Computed properties of SrAl2HfO6 (Imm2)

SrAl2HfO6 was derived from SrAl2TiO6 (Imm2; itself made from LaAlO3 by substitution) by replacing Ti by Hf.

PBE: plane-wave DFT (GPAW), gave the structure
HSEsol: hybrid DFT (VASP), at the PBE geometry
MACE-MPA-0: machine-learned potential, relaxed for itself
r2SCAN: meta-GGA DFT (VASP), at the PBE geometry

Computing times, on virtual CPUs of a shared server
Method | k-points | One run
PBE (GPAW) | 6×6×6 | 4.4 min on 6 CPUs
r2SCAN (VASP) | 6×6×6 | not given
HSEsol (VASP) | 3×3×3 | not given
MACE-MPA-0 | n/a | under 1 s on 1 CPU
One run is the wall time to compute the 10-atom cell from scratch, at fixed geometry with those k-points, plus any analysis of its bands, orbitals and charges, which differs between methods.

A machine-learned potential finds that this structure, once disturbed, distorts and gains at least 17 meV per atom.

data_SrAl2HfO6
_symmetry_space_group_name_H-M 'Imm2'
_symmetry_Int_Tables_number 44
_cell_length_a 5.384
_cell_length_b 7.528
_cell_length_c 5.265
_cell_angle_alpha 90
_cell_angle_beta 90
_cell_angle_gamma 90
loop_
_atom_site_label
_atom_site_fract_x
_atom_site_fract_y
_atom_site_fract_z
O1 0.2745 0.3064 0.2767
O2 0.5 0 0.0656
O3 0 0 0.3585
Al1 0 0.2575 0.5006
Hf1 0 0 0.9619
Sr1 0 0.5 0.006

Sr has 5 O at 2.32 to 2.52 Å; Hf has 5 O at 2.09 to 2.13 Å; Al has 6 O at 1.86 to 2.08 Å.

At 0 K, MACE-MPA-0 finds it unstable, with imaginary vibration at the zone centre (down to 174i cm⁻¹).

Property | PBE | HSEsol | MACE-MPA-0 | r2SCAN
Band gap (eV) | 4.03 | 5.51 | n/a | 4.52
Formation energy (eV/atom) | −2.991 | n/a | −3.203 | n/a
Volume per atom (Å³) | 10.67 | n/a | 10.61 | n/a

In PBE the gap is direct; the valence edge is mainly O p; the conduction edge is mainly Hf d.